Relaxed structures: In3Ga4Sb4As3

Biaxial strain was applied to In3Ga4Sb4As3 in the (0001) plane. Positive strain is tensile. Indices refer to the conventional cell of the ordered crystal (R3m). The atoms and the rest of the lattice relaxed, so that the only stress is the imposed one.

In3Ga4Sb4As3 (R3m), relaxed in SG4 (VASP):
{"group": "R3m", "cell": {"a": 4.307, "c": 74.127}, "sites": [["As", "3a", 0, 0, 0.0372], ["As", "3a", 0, 0, 0.1804], ["As", "3a", 0, 0, 0.8892], ["Ga", "3a", 0, 0, 0.0041], ["Ga", "3a", 0, 0, 0.4272], ["Ga", "3a", 0, 0, 0.7129], ["Ga", "3a", 0, 0, 0.8561], ["In", "3a", 0, 0, 0.1451], ["In", "3a", 0, 0, 0.2877], ["In", "3a", 0, 0, 0.5677], ["Sb", "3a", 0, 0, 0.3254], ["Sb", "3a", 0, 0, 0.4627], ["Sb", "3a", 0, 0, 0.6055], ["Sb", "3a", 0, 0, 0.7487]]}

In3Ga4Sb4As3 (R3m), +1.2% biaxial strain in the (0001) plane, relaxed in r2SCAN (VASP):
{"group": "R3m", "cell": {"a": 4.384, "c": 74.082}, "sites": [["As", "3a", 0, 0, 0.1106], ["As", "3a", 0, 0, 0.8196], ["As", "3a", 0, 0, 0.9629], ["Ga", "3a", 0, 0, 0.1438], ["Ga", "3a", 0, 0, 0.2871], ["Ga", "3a", 0, 0, 0.5727], ["Ga", "3a", 0, 0, 0.9961], ["In", "3a", 0, 0, 0.4324], ["In", "3a", 0, 0, 0.7126], ["In", "3a", 0, 0, 0.8552], ["Sb", "3a", 0, 0, 0.2511], ["Sb", "3a", 0, 0, 0.3943], ["Sb", "3a", 0, 0, 0.537], ["Sb", "3a", 0, 0, 0.6746]]}

In3Ga4Sb4As3 (R3m), +1.2% biaxial strain in the (0001) plane, relaxed in PBEsol (VASP):
{"group": "R3m", "cell": {"a": 4.368, "c": 73.733}, "sites": [["As", "3a", 0, 0, 0.0372], ["As", "3a", 0, 0, 0.1805], ["As", "3a", 0, 0, 0.8895], ["Ga", "3a", 0, 0, 0.0038], ["Ga", "3a", 0, 0, 0.4272], ["Ga", "3a", 0, 0, 0.7129], ["Ga", "3a", 0, 0, 0.8561], ["In", "3a", 0, 0, 0.1448], ["In", "3a", 0, 0, 0.2874], ["In", "3a", 0, 0, 0.5676], ["Sb", "3a", 0, 0, 0.3254], ["Sb", "3a", 0, 0, 0.463], ["Sb", "3a", 0, 0, 0.6057], ["Sb", "3a", 0, 0, 0.749]]}

In3Ga4Sb4As3 (R3m), +1.2% biaxial strain in the (0001) plane, relaxed in SG4 (VASP):
{"group": "R3m", "cell": {"a": 4.359, "c": 73.625}, "sites": [["As", "3a", 0, 0, 0.1106], ["As", "3a", 0, 0, 0.8195], ["As", "3a", 0, 0, 0.9627], ["Ga", "3a", 0, 0, 0.144], ["Ga", "3a", 0, 0, 0.2872], ["Ga", "3a", 0, 0, 0.5728], ["Ga", "3a", 0, 0, 0.9961], ["In", "3a", 0, 0, 0.4325], ["In", "3a", 0, 0, 0.7125], ["In", "3a", 0, 0, 0.8551], ["Sb", "3a", 0, 0, 0.2511], ["Sb", "3a", 0, 0, 0.3943], ["Sb", "3a", 0, 0, 0.5371], ["Sb", "3a", 0, 0, 0.6745]]}

In3Ga4Sb4As3 (R3m), +2.4% biaxial strain in the (0001) plane, relaxed in r2SCAN (VASP):
{"group": "R3m", "cell": {"a": 4.436, "c": 73.648}, "sites": [["As", "3a", 0, 0, 0.1104], ["As", "3a", 0, 0, 0.8195], ["As", "3a", 0, 0, 0.9628], ["Ga", "3a", 0, 0, 0.1439], ["Ga", "3a", 0, 0, 0.2872], ["Ga", "3a", 0, 0, 0.5728], ["Ga", "3a", 0, 0, 0.9963], ["In", "3a", 0, 0, 0.4326], ["In", "3a", 0, 0, 0.7128], ["In", "3a", 0, 0, 0.8553], ["Sb", "3a", 0, 0, 0.2509], ["Sb", "3a", 0, 0, 0.3941], ["Sb", "3a", 0, 0, 0.5368], ["Sb", "3a", 0, 0, 0.6745]]}

In3Ga4Sb4As3 (R3m), +2.4% biaxial strain in the (0001) plane, relaxed in PBEsol (VASP):
{"group": "R3m", "cell": {"a": 4.419, "c": 73.251}, "sites": [["As", "3a", 0, 0, 0.1103], ["As", "3a", 0, 0, 0.8194], ["As", "3a", 0, 0, 0.9628], ["Ga", "3a", 0, 0, 0.144], ["Ga", "3a", 0, 0, 0.2872], ["Ga", "3a", 0, 0, 0.5729], ["Ga", "3a", 0, 0, 0.9964], ["In", "3a", 0, 0, 0.4326], ["In", "3a", 0, 0, 0.7128], ["In", "3a", 0, 0, 0.8553], ["Sb", "3a", 0, 0, 0.2509], ["Sb", "3a", 0, 0, 0.3941], ["Sb", "3a", 0, 0, 0.5368], ["Sb", "3a", 0, 0, 0.6745]]}

In3Ga4Sb4As3 (R3m), +2.4% biaxial strain in the (0001) plane, relaxed in SG4 (VASP):
{"group": "R3m", "cell": {"a": 4.41, "c": 73.118}, "sites": [["As", "3a", 0, 0, 0.1104], ["As", "3a", 0, 0, 0.8193], ["As", "3a", 0, 0, 0.9627], ["Ga", "3a", 0, 0, 0.144], ["Ga", "3a", 0, 0, 0.2873], ["Ga", "3a", 0, 0, 0.5729], ["Ga", "3a", 0, 0, 0.9963], ["In", "3a", 0, 0, 0.4327], ["In", "3a", 0, 0, 0.7127], ["In", "3a", 0, 0, 0.8553], ["Sb", "3a", 0, 0, 0.2509], ["Sb", "3a", 0, 0, 0.3942], ["Sb", "3a", 0, 0, 0.5369], ["Sb", "3a", 0, 0, 0.6744]]}

In3Ga4Sb4As3 (R3m), +3.6% biaxial strain in the (0001) plane, relaxed in r2SCAN (VASP):
{"group": "R3m", "cell": {"a": 4.488, "c": 73.196}, "sites": [["As", "3a", 0, 0, 0.1103], ["As", "3a", 0, 0, 0.8195], ["As", "3a", 0, 0, 0.9627], ["Ga", "3a", 0, 0, 0.144], ["Ga", "3a", 0, 0, 0.2872], ["Ga", "3a", 0, 0, 0.5728], ["Ga", "3a", 0, 0, 0.9964], ["In", "3a", 0, 0, 0.4327], ["In", "3a", 0, 0, 0.713], ["In", "3a", 0, 0, 0.8555], ["Sb", "3a", 0, 0, 0.2507], ["Sb", "3a", 0, 0, 0.394], ["Sb", "3a", 0, 0, 0.5366], ["Sb", "3a", 0, 0, 0.6744]]}

In3Ga4Sb4As3 (R3m), +3.6% biaxial strain in the (0001) plane, relaxed in PBEsol (VASP):
{"group": "R3m", "cell": {"a": 4.471, "c": 72.759}, "sites": [["As", "3a", 0, 0, 0.0373], ["As", "3a", 0, 0, 0.1807], ["As", "3a", 0, 0, 0.8899], ["Ga", "3a", 0, 0, 0.0034], ["Ga", "3a", 0, 0, 0.4271], ["Ga", "3a", 0, 0, 0.7127], ["Ga", "3a", 0, 0, 0.856], ["In", "3a", 0, 0, 0.1445], ["In", "3a", 0, 0, 0.2869], ["In", "3a", 0, 0, 0.5673], ["Sb", "3a", 0, 0, 0.3255], ["Sb", "3a", 0, 0, 0.4634], ["Sb", "3a", 0, 0, 0.606], ["Sb", "3a", 0, 0, 0.7493]]}

In3Ga4Sb4As3 (R3m), +3.6% biaxial strain in the (0001) plane, relaxed in SG4 (VASP):
{"group": "R3m", "cell": {"a": 4.462, "c": 72.594}, "sites": [["As", "3a", 0, 0, 0.1102], ["As", "3a", 0, 0, 0.8192], ["As", "3a", 0, 0, 0.9626], ["Ga", "3a", 0, 0, 0.1441], ["Ga", "3a", 0, 0, 0.2874], ["Ga", "3a", 0, 0, 0.573], ["Ga", "3a", 0, 0, 0.9965], ["In", "3a", 0, 0, 0.4328], ["In", "3a", 0, 0, 0.713], ["In", "3a", 0, 0, 0.8554], ["Sb", "3a", 0, 0, 0.2507], ["Sb", "3a", 0, 0, 0.394], ["Sb", "3a", 0, 0, 0.5367], ["Sb", "3a", 0, 0, 0.6743]]}

In3Ga4Sb4As3 (R3m), +3.6% biaxial strain in the (0001) plane, other dimensions held, relaxed in r2SCAN (VASP):
{"group": "R3m", "cell": {"a": 4.488, "c": 74.52}, "sites": [["As", "3a", 0, 0, 0.1105], ["As", "3a", 0, 0, 0.8196], ["As", "3a", 0, 0, 0.963], ["Ga", "3a", 0, 0, 0.1438], ["Ga", "3a", 0, 0, 0.287], ["Ga", "3a", 0, 0, 0.5726], ["Ga", "3a", 0, 0, 0.9963], ["In", "3a", 0, 0, 0.4326], ["In", "3a", 0, 0, 0.7129], ["In", "3a", 0, 0, 0.8554], ["Sb", "3a", 0, 0, 0.2508], ["Sb", "3a", 0, 0, 0.3941], ["Sb", "3a", 0, 0, 0.5367], ["Sb", "3a", 0, 0, 0.6746]]}

In3Ga4Sb4As3 (R3m), +3.6% biaxial strain in the (0001) plane, other dimensions held, relaxed in PBEsol (VASP):
{"group": "R3m", "cell": {"a": 4.471, "c": 74.214}, "sites": [["As", "3a", 0, 0, 0.0371], ["As", "3a", 0, 0, 0.1805], ["As", "3a", 0, 0, 0.8897], ["Ga", "3a", 0, 0, 0.0036], ["Ga", "3a", 0, 0, 0.4272], ["Ga", "3a", 0, 0, 0.7129], ["Ga", "3a", 0, 0, 0.8561], ["In", "3a", 0, 0, 0.1446], ["In", "3a", 0, 0, 0.2871], ["In", "3a", 0, 0, 0.5675], ["Sb", "3a", 0, 0, 0.3254], ["Sb", "3a", 0, 0, 0.4633], ["Sb", "3a", 0, 0, 0.6059], ["Sb", "3a", 0, 0, 0.7492]]}

In3Ga4Sb4As3 (R3m), +3.6% biaxial strain in the (0001) plane, other dimensions held, relaxed in SG4 (VASP):
{"group": "R3m", "cell": {"a": 4.462, "c": 74.129}, "sites": [["As", "3a", 0, 0, 0.1104], ["As", "3a", 0, 0, 0.8195], ["As", "3a", 0, 0, 0.9628], ["Ga", "3a", 0, 0, 0.1439], ["Ga", "3a", 0, 0, 0.2872], ["Ga", "3a", 0, 0, 0.5728], ["Ga", "3a", 0, 0, 0.9963], ["In", "3a", 0, 0, 0.4326], ["In", "3a", 0, 0, 0.7128], ["In", "3a", 0, 0, 0.8553], ["Sb", "3a", 0, 0, 0.2509], ["Sb", "3a", 0, 0, 0.3941], ["Sb", "3a", 0, 0, 0.5368], ["Sb", "3a", 0, 0, 0.6745]]}
